Orthorhombic La2AsSb from first principles

This crystal was built from La2AsSb (R-3m) by rearranging the As and Sb atoms into a pattern of space group Imma.

VASP relaxed the cell in PBEsol, with PBE PAW potentials (As, Sb, La), a 450 eV cutoff, Gaussian smearing of 0.1 eV. A copy was also relaxed with the machine-learned potential PET-OMAD-S.

Computing times, on virtual CPUs of a shared Intel Xeon server
Method | k-points | One run
PBEsol (VASP) | 4×4×4 | 6.1 min on 16 CPUs
OFR2 (VASP) | 4×4×4 | 9.3 min on 12 CPUs
HSE06 (VASP) | 4×4×4 | 41 min on 16 CPUs
PET-OMAD-S | n/a | under 1 s on 1 CPU
One run is the wall time to compute the 16-atom cell from scratch, at fixed geometry with those k-points, plus any analysis of its bands, orbitals and charges, which differs between methods. HSE06 (VASP) takes its exact exchange from every second k-point along each axis.

The crystal is orthorhombic, Imma (No. 74), with a = 8.875 Å, b = 12.568 Å, c = 8.903 Å. Its sites are As 4d (1/4, 1/4, 3/4), 4b (0, 0, 1/2); Sb 4a (0, 0, 0), 4c (1/4, 1/4, 1/4); La 4e (0, 3/4, 0.010), 4e (0, 1/4, 0.510), 8g (1/4, 0.0051, 3/4).

Property | PBEsol | PET-OMAD-S
Formation energy (eV/atom) | −1.366 | −1.205
Volume per atom (Å³) | 31.03 | 31.53
Bulk modulus (GPa) | n/a | 63

It has no band gap in PBEsol.

At 0 K, PET-OMAD-S finds no imaginary vibration at the zone centre. In PBEsol another ordering, of space group R-3m, lies 17 meV/atom lower.